Relaxed structures: Sn2GeSi5

In Sn2GeSi5, a fraction x of the Sn atoms was replaced by C. Every composition used one cell of 8 atoms with 2 of these sites, and the atoms and the lattice relaxed.

Sn2GeSi5 (Pmm2), relaxed in r2SCAN (our DFT code):
{"group": "Pmm2", "cell": {"a": 4.045, "b": 8.128, "c": 5.775}, "sites": [["Ge", "1a", 0, 0, 0.4624], ["Si", "1d", 0.5, 0.5, 0.7855], ["Si", "2g", 0, 0.2467, 0.2362], ["Si", "2h", 0.5, 0.259, 0.0116], ["Sn", "1b", 0, 0.5, 0.5121], ["Sn", "1c", 0.5, 0, 0.7445]]}

Sn2GeSi5 (Pmm2), relaxed in rev-vdW-DF2 (VASP):
{"group": "Pmm2", "cell": {"a": 4.062, "b": 8.177, "c": 5.812}, "sites": [["Ge", "1a", 0, 0, 0.4615], ["Si", "1d", 0.5, 0.5, 0.7867], ["Si", "2g", 0, 0.2477, 0.2349], ["Si", "2h", 0.5, 0.2598, 0.0119], ["Sn", "1b", 0, 0.5, 0.5125], ["Sn", "1c", 0.5, 0, 0.7458]]}

Sn2GeSi5 (Pmm2), relaxed in mBEEF (VASP):
{"group": "Pmm2", "cell": {"a": 4.029, "b": 8.097, "c": 5.776}, "sites": [["Ge", "1a", 0, 0, 0.4612], ["Si", "1d", 0.5, 0.5, 0.786], ["Si", "2g", 0, 0.2468, 0.2357], ["Si", "2h", 0.5, 0.2593, 0.0116], ["Sn", "1b", 0, 0.5, 0.513], ["Sn", "1c", 0.5, 0, 0.7451]]}

Sn2GeSi5 (Pmm2), relaxed in HSE06 (our DFT code):
{"group": "Pmm2", "cell": {"a": 4.042, "b": 8.121, "c": 5.77}, "sites": [["Ge", "1a", 0, 0, 0.4627], ["Si", "1d", 0.5, 0.5, 0.7851], ["Si", "2g", 0, 0.2472, 0.2361], ["Si", "2h", 0.5, 0.2589, 0.0115], ["Sn", "1b", 0, 0.5, 0.5122], ["Sn", "1c", 0.5, 0, 0.7449]]}

Sn2GeSi5 (Pmm2), relaxed in HISS (our DFT code):
{"group": "Pmm2", "cell": {"a": 4.025, "b": 8.082, "c": 5.741}, "sites": [["Ge", "1a", 0, 0, 0.4635], ["Si", "1d", 0.5, 0.5, 0.7844], ["Si", "2g", 0, 0.2469, 0.2366], ["Si", "2h", 0.5, 0.2586, 0.0112], ["Sn", "1b", 0, 0.5, 0.512], ["Sn", "1c", 0.5, 0, 0.7444]]}

SnCGeSi5 (Pmm2), relaxed in PBEsol (our DFT code):
{"group": "Pmm2", "cell": {"a": 3.754, "b": 7.588, "c": 5.309}, "sites": [["C", "1c", 0.5, 0, 0.7601], ["Ge", "1a", 0, 0, 0.5618], ["Si", "1d", 0.5, 0.5, 0.7905], ["Si", "2g", 0, 0.2136, 0.2349], ["Si", "2h", 0.5, 0.2051, 0.9746], ["Sn", "1b", 0, 0.5, 0.4685]]}

SnCGeSi5 (Pmm2), relaxed in rev-vdW-DF2 (VASP):
{"group": "Pmm2", "cell": {"a": 3.794, "b": 7.644, "c": 5.35}, "sites": [["C", "1c", 0.5, 0, 0.7634], ["Ge", "1a", 0, 0, 0.5597], ["Si", "1d", 0.5, 0.5, 0.7895], ["Si", "2g", 0, 0.2148, 0.2331], ["Si", "2h", 0.5, 0.2057, 0.9758], ["Sn", "1b", 0, 0.5, 0.4697]]}

SnCGeSi5 (Pmm2), relaxed in mBEEF (VASP):
{"group": "Pmm2", "cell": {"a": 3.774, "b": 7.557, "c": 5.316}, "sites": [["C", "1c", 0.5, 0, 0.762], ["Ge", "1a", 0, 0, 0.5512], ["Si", "1d", 0.5, 0.5, 0.7883], ["Si", "2g", 0, 0.2175, 0.2338], ["Si", "2h", 0.5, 0.2065, 0.9772], ["Sn", "1b", 0, 0.5, 0.4765]]}

SnCGeSi5 (Pmm2), relaxed in HSE06 (our DFT code):
{"group": "Pmm2", "cell": {"a": 3.767, "b": 7.585, "c": 5.324}, "sites": [["C", "1c", 0.5, 0, 0.762], ["Ge", "1a", 0, 0, 0.558], ["Si", "1d", 0.5, 0.5, 0.7863], ["Si", "2g", 0, 0.216, 0.2348], ["Si", "2h", 0.5, 0.206, 0.9759], ["Sn", "1b", 0, 0.5, 0.4723]]}

SnCGeSi5 (Pmm2), relaxed in HISS (our DFT code):
{"group": "Pmm2", "cell": {"a": 3.753, "b": 7.552, "c": 5.303}, "sites": [["C", "1c", 0.5, 0, 0.7623], ["Ge", "1a", 0, 0, 0.5564], ["Si", "1d", 0.5, 0.5, 0.7842], ["Si", "2g", 0, 0.217, 0.2352], ["Si", "2h", 0.5, 0.2065, 0.9763], ["Sn", "1b", 0, 0.5, 0.474]]}

C2GeSi5 (Pmm2), relaxed in r2SCAN (our DFT code):
{"group": "Pmm2", "cell": {"a": 3.47, "b": 7.04, "c": 4.979}, "sites": [["C", "1b", 0, 0.5, 0.4764], ["C", "1c", 0.5, 0, 0.7887], ["Ge", "1a", 0, 0, 0.5577], ["Si", "1d", 0.5, 0.5, 0.684], ["Si", "2g", 0, 0.2723, 0.2714], ["Si", "2h", 0.5, 0.2347, 0.9752]]}

C2GeSi5 (Pmm2), relaxed in PBEsol (our DFT code):
{"group": "Pmm2", "cell": {"a": 3.447, "b": 7.042, "c": 4.974}, "sites": [["C", "1b", 0, 0.5, 0.4764], ["C", "1c", 0.5, 0, 0.7899], ["Ge", "1a", 0, 0, 0.5594], ["Si", "1d", 0.5, 0.5, 0.6817], ["Si", "2g", 0, 0.2725, 0.2731], ["Si", "2h", 0.5, 0.2351, 0.9733]]}

C2GeSi5 (Pmm2), relaxed in rev-vdW-DF2 (VASP):
{"group": "Pmm2", "cell": {"a": 3.486, "b": 7.067, "c": 5.0}, "sites": [["C", "1b", 0, 0.5, 0.4762], ["C", "1c", 0.5, 0, 0.7921], ["Ge", "1a", 0, 0, 0.5577], ["Si", "1d", 0.5, 0.5, 0.6831], ["Si", "2g", 0, 0.2733, 0.2704], ["Si", "2h", 0.5, 0.2355, 0.975]]}

C2GeSi5 (Pmm2), relaxed in HSE06 (our DFT code):
{"group": "Pmm2", "cell": {"a": 3.462, "b": 7.029, "c": 4.974}, "sites": [["C", "1b", 0, 0.5, 0.4762], ["C", "1c", 0.5, 0, 0.7886], ["Ge", "1a", 0, 0, 0.5597], ["Si", "1d", 0.5, 0.5, 0.6827], ["Si", "2g", 0, 0.2724, 0.2714], ["Si", "2h", 0.5, 0.2347, 0.975]]}

C2GeSi5 (Pmm2), relaxed in HISS (our DFT code):
{"group": "Pmm2", "cell": {"a": 3.447, "b": 6.996, "c": 4.955}, "sites": [["C", "1b", 0, 0.5, 0.476], ["C", "1c", 0.5, 0, 0.7878], ["Ge", "1a", 0, 0, 0.5598], ["Si", "1d", 0.5, 0.5, 0.683], ["Si", "2g", 0, 0.2722, 0.2716], ["Si", "2h", 0.5, 0.2344, 0.9752]]}
